Relaxed structures: AlIn3P4

In AlIn3P4, every P atom was replaced by As or Sb. Each began in the structure of AlIn3P4, and the atoms and the lattice relaxed within its symmetry.

AlIn3As4 (P-43m), held on the lattice of AlIn3P4, relaxed in PBE:
{"group": "P-43m", "cell": {"a": 5.839}, "sites": [["Al", "1a", 0, 0, 0], ["As", "4e", 0.2384, 0.2384, 0.7616], ["In", "3c", 0, 0.5, 0.5]]}
